Relaxed structures: Zn2PBr

Sheets with different numbers of (0001) layers were taken from layered Zn2PBr, stacked as in the bulk. Indices refer to the conventional cell of the ordered crystal (R3m). Each sheet stands free in vacuum, and its atoms and in-plane lattice relaxed.

A sheet of Zn2PBr (R3m), 1 layer, relaxed in PBE+D3(BJ) (GPAW):
4
Lattice="3.9802 0 0 -1.9901 3.4469 0 0 0 16.6395" pbc="T T F"
Zn 0 0 6.527
P 1.99 1.149 6.593
Zn 1.99 1.149 8.854
Br 0 2.298 10.158

A sheet of Zn2PBr (R3m), 2 layers, relaxed in PBE+D3(BJ) (GPAW):
8
Lattice="3.9804 0 0 -1.9902 3.4471 0 0 0 23.4552" pbc="T T F"
Zn 0 0 6.533
P 1.99 1.149 6.597
Zn 1.99 1.149 8.858
Br 0 2.298 10.144
Zn 0 2.298 13.313
P 0 0 13.423
Zn 0 0 15.68
Br 1.99 1.149 16.979

A sheet of Zn2PBr (R3m), 4 layers, relaxed in PBE+D3(BJ) (GPAW):
16
Lattice="3.981 0 0 -1.9905 3.4477 0 0 0 37.0864" pbc="T T F"
Zn 0 0 6.552
P 1.991 1.149 6.618
Zn 1.991 1.149 8.879
Br 0 2.298 10.167
Zn 0 2.298 13.316
P 0 0 13.434
Zn 0 0 15.689
Br 1.991 1.149 16.977
Zn 1.991 1.149 20.108
P 0 2.298 20.236
Zn 0 2.298 22.49
Br 0 0 23.78
Zn 0 0 26.91
P 1.991 1.149 27.046
Zn 1.991 1.149 29.304
Br 0 2.298 30.601
